Crystal record: Ti3Ir2CuGaAl2 (Amm2)

The starting structure is a calculated one from the Open Quantum Materials Database.

We optimised the atoms and lattice with plane-wave r2SCAN in our DFT code, keeping the symmetry. For comparison we relaxed it with the hybrid HSE06 (our DFT code), PBEsol (our DFT code) and the machine-learned potential SevenNet-l3i5.

Computing times, on virtual CPUs of a shared AMD EPYC server
Method | k-points | One run
r2SCAN (our DFT code) | 11×5×5 | 79 s on 1 CPU
r2SCAN (VASP) | 11×5×5 | not given
PBEsol (our DFT code) | 11×5×5 | 57 s on 1 CPU
r2SCAN+D3(BJ)-ATM (our DFT code) | 11×5×5 | 51 s on 1 CPU
HSE06 (our DFT code) | 10×5×5 | 76 s on 6 CPUs
SevenNet-l3i5 | n/a | under 1 s on 1 CPU
One run is the wall time to compute the 9-atom cell from scratch, at fixed geometry with those k-points, plus any analysis of its bands, orbitals and charges, which differs between methods.

HSE06 tends to make a metal's bands too wide and its moments too large, so a GGA is often nearer to measurement. The density of states is a broadened average over interpolated bands, and can be 20% or more from the value at the Fermi level itself.

data_Ti3Ir2CuGaAl2
_symmetry_space_group_name_H-M 'Amm2'
_symmetry_Int_Tables_number 38
_cell_length_a 2.987
_cell_length_b 12.406
_cell_length_c 7.186
_cell_angle_alpha 90
_cell_angle_beta 90
_cell_angle_gamma 90
loop_
_atom_site_label
_atom_site_fract_x
_atom_site_fract_y
_atom_site_fract_z
Al1 0.5 0.3638 0.2505
Ti1 0 0 0.0003
Ti2 0 0.1914 0.4169
Cu1 0 0 0.6102
Ga1 0.5 0 0.3349
Ir1 0.5 0.1696 0.1096

Property | r2SCAN | HSE06 | PBEsol | SevenNet-l3i5
Formation energy (eV/atom) | −0.753 | −0.794 | −0.696 | −0.703
Volume per atom (Å³) | 14.80 | 14.73 | 14.58 | 14.90
Bulk modulus (GPa) | n/a | n/a | 178 | 158
Density of states at E_F (states/eV per atom) | 0.41 | 0.26 | 0.45 | n/a
Shear modulus (GPa) | n/a | n/a | 92 | 42
Debye temperature from elasticity (K) | n/a | n/a | 433 | 299

It has no band gap in r2SCAN, and the states at the Fermi level are mainly Ti d. It has none in HSE06 either.

At 0 K, PBEsol finds no imaginary vibration in a supercell of 144 atoms, though SevenNet-l3i5 finds it unstable, with imaginary vibration in a supercell of 36 atoms (down to 34i cm⁻¹).